Relaxed structures: Ti2InC

Biaxial strain was applied to Ti2InC in the (10-10) plane. Positive strain is tensile. The atoms and the rest of the lattice relaxed, so that the only stress is the imposed one.

Ti2InC (P63/mmc), +1.2% biaxial strain in the (10-10) plane, relaxed in r2SCAN:
{"group": "Cmcm", "cell": {"a": 3.169, "b": 5.398, "c": 14.308}, "sites": [["C", "4a", 0, 0, 0], ["In", "4c", 0, 0.3314, 0.75], ["Ti", "8f", 0, 0.3335, 0.0778]]}

Ti2InC (P63/mmc), +1.2% biaxial strain in the (10-10) plane, relaxed in PBEsol:
{"group": "Cmcm", "cell": {"a": 3.145, "b": 5.356, "c": 14.198}, "sites": [["C", "4a", 0, 0, 0], ["In", "4c", 0, 0.331, 0.75], ["Ti", "8f", 0, 0.3337, 0.078]]}

Ti2InC (P63/mmc), +2.4% biaxial strain in the (10-10) plane, relaxed in r2SCAN:
{"group": "Cmcm", "cell": {"a": 3.207, "b": 5.374, "c": 14.478}, "sites": [["C", "4a", 0, 0, 0], ["In", "4c", 0, 0.33, 0.75], ["Ti", "8f", 0, 0.3337, 0.0771]]}

Ti2InC (P63/mmc), +2.4% biaxial strain in the (10-10) plane, relaxed in PBEsol:
{"group": "Cmcm", "cell": {"a": 3.182, "b": 5.331, "c": 14.367}, "sites": [["C", "4a", 0, 0, 0], ["In", "4c", 0, 0.3293, 0.75], ["Ti", "8f", 0, 0.3341, 0.0773]]}

Ti2InC (P63/mmc), +3.6% biaxial strain in the (10-10) plane, relaxed in r2SCAN:
{"group": "Cmcm", "cell": {"a": 3.244, "b": 5.352, "c": 14.647}, "sites": [["C", "4a", 0, 0, 0], ["In", "4c", 0, 0.3291, 0.75], ["Ti", "8f", 0, 0.3338, 0.0764]]}

Ti2InC (P63/mmc), +3.6% biaxial strain in the (10-10) plane, relaxed in PBEsol:
{"group": "Cmcm", "cell": {"a": 3.219, "b": 5.309, "c": 14.535}, "sites": [["C", "4a", 0, 0, 0], ["In", "4c", 0, 0.328, 0.75], ["Ti", "8f", 0, 0.3344, 0.0765]]}

Ti2InC (P63/mmc), +3.6% biaxial strain in the (10-10) plane, other dimensions held, relaxed in r2SCAN:
{"group": "Cmcm", "cell": {"a": 3.244, "b": 5.424, "c": 14.647}, "sites": [["C", "4a", 0, 0, 0], ["In", "4c", 0, 0.3307, 0.75], ["Ti", "8f", 0, 0.3335, 0.0761]]}

Ti2InC (P63/mmc), +3.6% biaxial strain in the (10-10) plane, other dimensions held, relaxed in PBEsol:
{"group": "Cmcm", "cell": {"a": 3.219, "b": 5.382, "c": 14.535}, "sites": [["C", "4a", 0, 0, 0], ["In", "4c", 0, 0.33, 0.75], ["Ti", "8f", 0, 0.3339, 0.0762]]}
